Relaxed structures: InGaN2

One point defect at a time was put into InGaN2: N vacancy (site 2 of 2); Ga vacancy. The perfect cell has 32 atoms. Its lattice was held, and the atoms relaxed.

InGaN2 (Pmc21), relaxed in PBE (Quantum ESPRESSO):
{"group": "Pmc2_1", "cell": {"a": 3.376, "b": 5.904, "c": 5.506}, "sites": [["Ga", "2a", 0, 0.3393, 0.5018], ["In", "2b", 0.5, 0.1732, 0.0008], ["N", "2a", 0, 0.3559, 0.8592], ["N", "2b", 0.5, 0.1834, 0.3982]]}

A neutral N vacancy (site 2 of 2) in InGaN2 (Pmc21), 32-atom cell, relaxed in PBE (Quantum ESPRESSO):
31
Lattice="0 5.9038 5.5063 0 -5.9038 5.5063 6.7528 0 -5.5063" pbc="T T T"
In 5.07 1.001 -2.758
N 4.98 1.079 -0.571
In 1.688 -1.026 0.028
In 5.075 -1.022 0
Ga 3.303 2.008 0.038
Ga 6.555 2.06 0.024
N 3.379 -3.812 1.947
N 6.75 2.092 1.947
N 0.037 2.068 2.012
N 3.339 2.068 2.012
N 1.688 -1.089 2.198
N 5.064 -1.103 2.187
N 5.065 4.801 2.187
In 5.059 1.001 2.748
Ga 3.365 3.893 2.73
Ga 0.007 -2.006 2.767
Ga 3.37 -2.006 2.767
In 1.688 0.995 2.963
N 0.019 -2.099 4.738
N 3.357 -2.099 4.738
N 0.011 3.792 4.709
N 3.365 3.792 4.709
N 1.688 -4.842 4.918
N 5.149 1.079 4.935
In 1.688 -0.87 5.428
Ga 0.074 -3.895 5.544
In 5.054 -1.022 5.506
Ga 3.574 2.06 5.53
N 1.688 -1.078 7.643
Ga 0.011 -2.011 8.236
In 1.688 1.007 8.248

A neutral Ga vacancy in InGaN2 (Pmc21), 32-atom cell, spin-polarized, relaxed in PBE (Quantum ESPRESSO):
31
Lattice="0 5.9038 5.5063 0 -5.9038 5.5063 6.7528 0 -5.5063" pbc="T T T"
In 5.03 1.007 -2.758
N 1.968 0.958 -0.648
N 5.092 1.067 -0.557
In 5.053 -1.055 0.02
In 1.691 -1.031 0.016
Ga 3.437 2.01 0.019
N 3.368 -3.784 1.972
N 3.385 2.119 1.972
N 1.705 -1.085 2.185
N 5.067 -1.066 2.194
N 0 2.106 2.237
N 5.048 4.819 2.185
Ga 0 -1.99 2.733
In 1.723 1.007 2.748
Ga 3.389 -1.997 2.769
In 5.078 1.05 2.758
Ga 3.364 3.907 2.769
N 0 -1.92 4.647
N 3.385 -2.113 4.728
N 3.368 3.791 4.728
N 0 3.819 4.75
N 4.785 0.958 4.858
N 1.661 1.067 4.949
In 1.7 -1.055 5.526
In 5.061 -1.031 5.523
Ga 0 1.995 5.491
Ga 3.316 2.01 5.526
N 0 2.115 7.469
N 1.686 -1.066 7.701
Ga 0 -1.954 8.28
In 1.675 1.05 8.264
